Relaxed structures: Pb7S5Se2

Biaxial strain was applied to Pb7S5Se2 in the (001) plane. Positive strain is tensile. Indices refer to the conventional cell of the ordered crystal (C2/m). On the cubic axes of the simpler crystal in which S and Se aren't told apart, (001) is of the type {331}. The atoms and the rest of the lattice relaxed, so that the only stress is the imposed one.

Pb7S5Se2 (C2/m), relaxed in PBEsol:
{"group": "C2/m", "cell": {"a": 18.367, "b": 4.216, "c": 10.319, "beta": 112.0}, "sites": [["Pb", "2d", 0, 0.5, 0.5], ["Pb", "4i", 0.0733, 0, 0.2121], ["Pb", "4i", 0.146, 0.5, 0.9394], ["Pb", "4i", 0.2154, 0, 0.6383], ["S", "2b", 0, 0.5, 0], ["S", "4i", 0.1413, 0.5, 0.4266], ["S", "4i", 0.2177, 0, 0.1491], ["Se", "4i", 0.073, 0, 0.7197]]}

Pb7S5Se2 (C2/m), -1.5% biaxial strain in the (001) plane, relaxed in HSE06:
{"group": "C2/m", "cell": {"a": 18.293, "b": 4.198, "c": 10.559, "beta": 111.85}, "sites": [["Pb", "2d", 0, 0.5, 0.5], ["Pb", "4i", 0.0733, 0, 0.2124], ["Pb", "4i", 0.1456, 0.5, 0.9386], ["Pb", "4i", 0.2157, 0, 0.639], ["S", "2b", 0, 0.5, 0], ["S", "4i", 0.1417, 0.5, 0.4271], ["S", "4i", 0.217, 0, 0.1483], ["Se", "4i", 0.0728, 0, 0.7192]]}

Pb7S5Se2 (C2/m), -1.5% biaxial strain in the (001) plane, relaxed in PBEsol:
{"group": "C2/m", "cell": {"a": 18.091, "b": 4.152, "c": 10.454, "beta": 111.92}, "sites": [["Pb", "2d", 0, 0.5, 0.5], ["Pb", "4i", 0.0734, 0, 0.2122], ["Pb", "4i", 0.1459, 0.5, 0.9396], ["Pb", "4i", 0.2154, 0, 0.6383], ["S", "2b", 0, 0.5, 0], ["S", "4i", 0.1413, 0.5, 0.4268], ["S", "4i", 0.2176, 0, 0.1491], ["Se", "4i", 0.073, 0, 0.7197]]}

Pb7S5Se2 (C2/m), -1.5% biaxial strain in the (001) plane, relaxed in r2SCAN:
{"group": "C2/m", "cell": {"a": 18.312, "b": 4.203, "c": 10.575, "beta": 111.88}, "sites": [["Pb", "2d", 0, 0.5, 0.5], ["Pb", "4i", 0.0733, 0, 0.2124], ["Pb", "4i", 0.1457, 0.5, 0.9388], ["Pb", "4i", 0.2156, 0, 0.6389], ["S", "2b", 0, 0.5, 0], ["S", "4i", 0.1416, 0.5, 0.427], ["S", "4i", 0.2172, 0, 0.1485], ["Se", "4i", 0.0729, 0, 0.7193]]}

Pb7S5Se2 (C2/m), +1.5% biaxial strain in the (001) plane, relaxed in HSE06:
{"group": "C2/m", "cell": {"a": 18.85, "b": 4.326, "c": 10.322, "beta": 112.21}, "sites": [["Pb", "2d", 0, 0.5, 0.5], ["Pb", "4i", 0.073, 0, 0.2121], ["Pb", "4i", 0.1458, 0.5, 0.9381], ["Pb", "4i", 0.2158, 0, 0.6392], ["S", "2b", 0, 0.5, 0], ["S", "4i", 0.1418, 0.5, 0.4267], ["S", "4i", 0.2171, 0, 0.1483], ["Se", "4i", 0.0728, 0, 0.7191]]}

Pb7S5Se2 (C2/m), +1.5% biaxial strain in the (001) plane, relaxed in PBEsol:
{"group": "C2/m", "cell": {"a": 18.642, "b": 4.279, "c": 10.187, "beta": 112.11}, "sites": [["Pb", "2d", 0, 0.5, 0.5], ["Pb", "4i", 0.0732, 0, 0.2119], ["Pb", "4i", 0.1461, 0.5, 0.9393], ["Pb", "4i", 0.2154, 0, 0.6383], ["S", "2b", 0, 0.5, 0], ["S", "4i", 0.1413, 0.5, 0.4264], ["S", "4i", 0.2178, 0, 0.1491], ["Se", "4i", 0.073, 0, 0.7197]]}

Pb7S5Se2 (C2/m), +1.5% biaxial strain in the (001) plane, relaxed in r2SCAN:
{"group": "C2/m", "cell": {"a": 18.869, "b": 4.331, "c": 10.323, "beta": 112.17}, "sites": [["Pb", "2d", 0, 0.5, 0.5], ["Pb", "4i", 0.073, 0, 0.212], ["Pb", "4i", 0.1458, 0.5, 0.9384], ["Pb", "4i", 0.2157, 0, 0.6389], ["S", "2b", 0, 0.5, 0], ["S", "4i", 0.1417, 0.5, 0.4265], ["S", "4i", 0.2174, 0, 0.1486], ["Se", "4i", 0.0728, 0, 0.7193]]}

Pb7S5Se2 (C2/m), +3% biaxial strain in the (001) plane, relaxed in HSE06:
{"group": "C2/m", "cell": {"a": 19.129, "b": 4.39, "c": 10.21, "beta": 112.43}, "sites": [["Pb", "2d", 0, 0.5, 0.5], ["Pb", "4i", 0.0727, 0, 0.2117], ["Pb", "4i", 0.1461, 0.5, 0.9379], ["Pb", "4i", 0.2159, 0, 0.639], ["S", "2b", 0, 0.5, 0], ["S", "4i", 0.142, 0.5, 0.4264], ["S", "4i", 0.2174, 0, 0.1483], ["Se", "4i", 0.0726, 0, 0.7191]]}

Pb7S5Se2 (C2/m), +3% biaxial strain in the (001) plane, relaxed in PBEsol:
{"group": "C2/m", "cell": {"a": 18.918, "b": 4.342, "c": 10.055, "beta": 112.21}, "sites": [["Pb", "2d", 0, 0.5, 0.5], ["Pb", "4i", 0.073, 0, 0.2116], ["Pb", "4i", 0.1463, 0.5, 0.9392], ["Pb", "4i", 0.2153, 0, 0.6382], ["S", "2b", 0, 0.5, 0], ["S", "4i", 0.1413, 0.5, 0.4261], ["S", "4i", 0.218, 0, 0.1492], ["Se", "4i", 0.073, 0, 0.7197]]}

Pb7S5Se2 (C2/m), +3% biaxial strain in the (001) plane, relaxed in r2SCAN:
{"group": "C2/m", "cell": {"a": 19.148, "b": 4.395, "c": 10.202, "beta": 112.36}, "sites": [["Pb", "2d", 0, 0.5, 0.5], ["Pb", "4i", 0.0727, 0, 0.2117], ["Pb", "4i", 0.1462, 0.5, 0.9382], ["Pb", "4i", 0.2157, 0, 0.6388], ["S", "2b", 0, 0.5, 0], ["S", "4i", 0.1417, 0.5, 0.4262], ["S", "4i", 0.2177, 0, 0.1487], ["Se", "4i", 0.0728, 0, 0.7193]]}

Pb7S5Se2 (C2/m), +3% biaxial strain in the (001) plane, other dimensions held, relaxed in HSE06:
{"group": "C2/m", "cell": {"a": 19.129, "b": 4.39, "c": 10.483, "beta": 112.6}, "sites": [["Pb", "2d", 0, 0.5, 0.5], ["Pb", "4i", 0.0731, 0, 0.2124], ["Pb", "4i", 0.1452, 0.5, 0.9374], ["Pb", "4i", 0.2166, 0, 0.6399], ["S", "2b", 0, 0.5, 0], ["S", "4i", 0.1426, 0.5, 0.4269], ["S", "4i", 0.2161, 0, 0.1475], ["Se", "4i", 0.0724, 0, 0.7186]]}

Pb7S5Se2 (C2/m), +3% biaxial strain in the (001) plane, other dimensions held, relaxed in PBEsol:
{"group": "C2/m", "cell": {"a": 18.918, "b": 4.342, "c": 10.363, "beta": 112.59}, "sites": [["Pb", "2d", 0, 0.5, 0.5], ["Pb", "4i", 0.0731, 0, 0.2121], ["Pb", "4i", 0.1458, 0.5, 0.9385], ["Pb", "4i", 0.2158, 0, 0.639], ["S", "2b", 0, 0.5, 0], ["S", "4i", 0.142, 0.5, 0.4268], ["S", "4i", 0.2169, 0, 0.1482], ["Se", "4i", 0.0728, 0, 0.7191]]}

Pb7S5Se2 (C2/m), +3% biaxial strain in the (001) plane, other dimensions held, relaxed in r2SCAN:
{"group": "C2/m", "cell": {"a": 19.148, "b": 4.395, "c": 10.491, "beta": 112.6}, "sites": [["Pb", "2d", 0, 0.5, 0.5], ["Pb", "4i", 0.073, 0, 0.2123], ["Pb", "4i", 0.1454, 0.5, 0.9377], ["Pb", "4i", 0.2164, 0, 0.6397], ["S", "2b", 0, 0.5, 0], ["S", "4i", 0.1424, 0.5, 0.4269], ["S", "4i", 0.2164, 0, 0.1478], ["Se", "4i", 0.0725, 0, 0.7188]]}
